Relaxed structures: Sr3Ga2Cu2O5Se2

A uniaxial stress strained Sr3Ga2Cu2O5Se2 along [100]. Positive strain is tensile. Indices refer to the conventional cell of the ordered crystal (I4/mmm). The atoms and the rest of the lattice relaxed, so that the only stress is the imposed one.

Sr3Ga2Cu2O5Se2 (I4/mmm), relaxed in BEEF-vdW (VASP):
{"group": "I4/mmm", "cell": {"a": 3.981, "c": 27.827}, "sites": [["Cu", "4d", 0, 0.5, 0.25], ["Ga", "4e", 0, 0, 0.432], ["O", "2b", 0, 0, 0.5], ["O", "8g", 0, 0.5, 0.0787], ["Se", "4e", 0, 0, 0.3068], ["Sr", "2a", 0, 0, 0], ["Sr", "4e", 0, 0, 0.1364]]}

Sr3Ga2Cu2O5Se2 (I4/mmm), -0.5% uniaxial strain along [100], relaxed in r2SCAN (VASP):
{"group": "Immm", "cell": {"a": 3.899, "b": 3.928, "c": 27.419}, "sites": [["Cu", "4i", 0, 0, 0.2497], ["Ga", "4j", 0, 0.5, 0.0681], ["O", "2d", 0, 0.5, 0], ["O", "4i", 0, 0, 0.0781], ["O", "4i", 0, 0, 0.4211], ["Se", "4j", 0, 0.5, 0.1938], ["Sr", "2b", 0, 0.5, 0.5], ["Sr", "4j", 0, 0.5, 0.363]]}

Sr3Ga2Cu2O5Se2 (I4/mmm), -0.5% uniaxial strain along [100], relaxed in PBEsol (VASP):
{"group": "Immm", "cell": {"a": 3.891, "b": 3.921, "c": 26.972}, "sites": [["Cu", "4j", 0, 0.5, 0.2501], ["Ga", "4i", 0, 0, 0.4308], ["O", "2c", 0, 0, 0.5], ["O", "4j", 0, 0.5, 0.08], ["O", "4j", 0, 0.5, 0.4209], ["Se", "4i", 0, 0, 0.3061], ["Sr", "2a", 0, 0, 0], ["Sr", "4i", 0, 0, 0.138]]}

Sr3Ga2Cu2O5Se2 (I4/mmm), -0.5% uniaxial strain along [100], relaxed in BEEF-vdW (VASP):
{"group": "Immm", "cell": {"a": 3.961, "b": 3.993, "c": 27.855}, "sites": [["Cu", "4j", 0, 0.5, 0.2501], ["Ga", "4i", 0, 0, 0.4321], ["O", "2c", 0, 0, 0.5], ["O", "4j", 0, 0.5, 0.0792], ["O", "4j", 0, 0.5, 0.4217], ["Se", "4i", 0, 0, 0.3068], ["Sr", "2a", 0, 0, 0], ["Sr", "4i", 0, 0, 0.1364]]}

Sr3Ga2Cu2O5Se2 (I4/mmm), +0.5% uniaxial strain along [100], relaxed in r2SCAN (VASP):
{"group": "Immm", "cell": {"a": 3.909, "b": 3.938, "c": 27.342}, "sites": [["Cu", "4j", 0, 0.5, 0.2502], ["Ga", "4i", 0, 0, 0.4317], ["O", "2c", 0, 0, 0.5], ["O", "4j", 0, 0.5, 0.0789], ["O", "4j", 0, 0.5, 0.4218], ["Se", "4i", 0, 0, 0.3062], ["Sr", "2a", 0, 0, 0], ["Sr", "4i", 0, 0, 0.137]]}

Sr3Ga2Cu2O5Se2 (I4/mmm), +0.5% uniaxial strain along [100], relaxed in PBEsol (VASP):
{"group": "Immm", "cell": {"a": 3.9, "b": 3.93, "c": 26.91}, "sites": [["Cu", "4j", 0, 0.5, 0.2501], ["Ga", "4i", 0, 0, 0.4307], ["O", "2c", 0, 0, 0.5], ["O", "4j", 0, 0.5, 0.08], ["O", "4j", 0, 0.5, 0.4208], ["Se", "4i", 0, 0, 0.306], ["Sr", "2a", 0, 0, 0], ["Sr", "4i", 0, 0, 0.1379]]}

Sr3Ga2Cu2O5Se2 (I4/mmm), +0.5% uniaxial strain along [100], relaxed in BEEF-vdW (VASP):
{"group": "Immm", "cell": {"a": 3.969, "b": 4.001, "c": 27.805}, "sites": [["Cu", "4j", 0, 0.5, 0.25], ["Ga", "4i", 0, 0, 0.432], ["O", "2c", 0, 0, 0.5], ["O", "4j", 0, 0.5, 0.0792], ["O", "4j", 0, 0.5, 0.4217], ["Se", "4i", 0, 0, 0.3067], ["Sr", "2a", 0, 0, 0], ["Sr", "4i", 0, 0, 0.1364]]}

Sr3Ga2Cu2O5Se2 (I4/mmm), +1% uniaxial strain along [100], relaxed in r2SCAN (VASP):
{"group": "Immm", "cell": {"a": 3.899, "b": 3.958, "c": 27.316}, "sites": [["Cu", "4i", 0, 0, 0.2496], ["Ga", "4j", 0, 0.5, 0.0683], ["O", "2d", 0, 0.5, 0], ["O", "4i", 0, 0, 0.0778], ["O", "4i", 0, 0, 0.4207], ["Se", "4j", 0, 0.5, 0.1938], ["Sr", "2b", 0, 0.5, 0.5], ["Sr", "4j", 0, 0.5, 0.363]]}

Sr3Ga2Cu2O5Se2 (I4/mmm), +1% uniaxial strain along [100], relaxed in PBEsol (VASP):
{"group": "Immm", "cell": {"a": 3.891, "b": 3.949, "c": 26.887}, "sites": [["Cu", "4i", 0, 0, 0.2497], ["Ga", "4j", 0, 0.5, 0.0694], ["O", "2d", 0, 0.5, 0], ["O", "4i", 0, 0, 0.0788], ["O", "4i", 0, 0, 0.4196], ["Se", "4j", 0, 0.5, 0.194], ["Sr", "2b", 0, 0.5, 0.5], ["Sr", "4j", 0, 0.5, 0.3621]]}

Sr3Ga2Cu2O5Se2 (I4/mmm), +1% uniaxial strain along [100], relaxed in BEEF-vdW (VASP):
{"group": "Immm", "cell": {"a": 3.958, "b": 4.02, "c": 27.781}, "sites": [["Cu", "4i", 0, 0, 0.2498], ["Ga", "4j", 0, 0.5, 0.068], ["O", "2d", 0, 0.5, 0], ["O", "4i", 0, 0, 0.0779], ["O", "4i", 0, 0, 0.4204], ["Se", "4j", 0, 0.5, 0.1933], ["Sr", "2b", 0, 0.5, 0.5], ["Sr", "4j", 0, 0.5, 0.3636]]}

Sr3Ga2Cu2O5Se2 (I4/mmm), +1% uniaxial strain along [100], other dimensions held, relaxed in r2SCAN (VASP):
{"group": "Immm", "cell": {"a": 3.919, "b": 3.958, "c": 27.381}, "sites": [["Cu", "4i", 0, 0, 0.2498], ["Ga", "4j", 0, 0.5, 0.0681], ["O", "2d", 0, 0.5, 0], ["O", "4i", 0, 0, 0.0779], ["O", "4i", 0, 0, 0.4211], ["Se", "4j", 0, 0.5, 0.1939], ["Sr", "2b", 0, 0.5, 0.5], ["Sr", "4j", 0, 0.5, 0.3632]]}

Sr3Ga2Cu2O5Se2 (I4/mmm), +1% uniaxial strain along [100], other dimensions held, relaxed in PBEsol (VASP):
{"group": "Immm", "cell": {"a": 3.91, "b": 3.949, "c": 26.937}, "sites": [["Cu", "4i", 0, 0, 0.2499], ["Ga", "4j", 0, 0.5, 0.0693], ["O", "2d", 0, 0.5, 0], ["O", "4i", 0, 0, 0.079], ["O", "4i", 0, 0, 0.4199], ["Se", "4j", 0, 0.5, 0.1942], ["Sr", "2b", 0, 0.5, 0.5], ["Sr", "4j", 0, 0.5, 0.3623]]}

Sr3Ga2Cu2O5Se2 (I4/mmm), +1% uniaxial strain along [100], other dimensions held, relaxed in BEEF-vdW (VASP):
{"group": "Immm", "cell": {"a": 3.981, "b": 4.02, "c": 27.833}, "sites": [["Cu", "4i", 0, 0, 0.25], ["Ga", "4j", 0, 0.5, 0.068], ["O", "2d", 0, 0.5, 0], ["O", "4i", 0, 0, 0.0781], ["O", "4i", 0, 0, 0.4208], ["Se", "4j", 0, 0.5, 0.1934], ["Sr", "2b", 0, 0.5, 0.5], ["Sr", "4j", 0, 0.5, 0.3639]]}
